Crystal record: NbW2TiO8 (Cmmm)

This crystal was built from NbW2IrO8 (Cmmm; itself made from IrO2 by substitution) by replacing Ir by Ti.

Structure relaxed by PBE in the program VASP. Relaxed separately: the machine-learned potential PET-OMat-S.

Computing times, on virtual CPUs of a shared server
Method | k-points | One run
PBE (VASP) | 7×7×6 | 3.5 min on 4 CPUs
r2SCAN (VASP) | 7×7×6 | 4.1 min on 12 CPUs
PET-OMat-S | n/a | under 1 s on 1 CPU
One run is the wall time to compute the 12-atom cell from scratch, at fixed geometry with those k-points, plus any analysis of its bands, orbitals and charges, which differs between methods.

The density of states is a broadened average over interpolated bands, and can be 20% or more from the value at the Fermi level itself.

data_NbW2TiO8
_symmetry_space_group_name_H-M 'Cmmm'
_symmetry_Int_Tables_number 65
_cell_length_a 6.795
_cell_length_b 6.954
_cell_length_c 5.788
_cell_angle_alpha 90
_cell_angle_beta 90
_cell_angle_gamma 90
loop_
_atom_site_label
_atom_site_fract_x
_atom_site_fract_y
_atom_site_fract_z
O1 0.2915 0 0.2533
O2 0 0.2212 0
O3 0 0.1969 0.5
Nb1 0 0.5 0.5
W1 0 0 0.2224
Ti1 0 0.5 0

At 0 K, PET-OMat-S finds it unstable, with imaginary vibration at the zone centre (down to 221i cm⁻¹).

Property | PBE | PET-OMat-S
Formation energy (eV/atom) | −2.335 | n/a
Volume per atom (Å³) | 11.39 | 11.99
Density of states within 0.4 eV of E_F (states/eV per atom) | 0.42 | n/a

It has no band gap in PBE, and the states at the Fermi level are mainly W d and Ti d.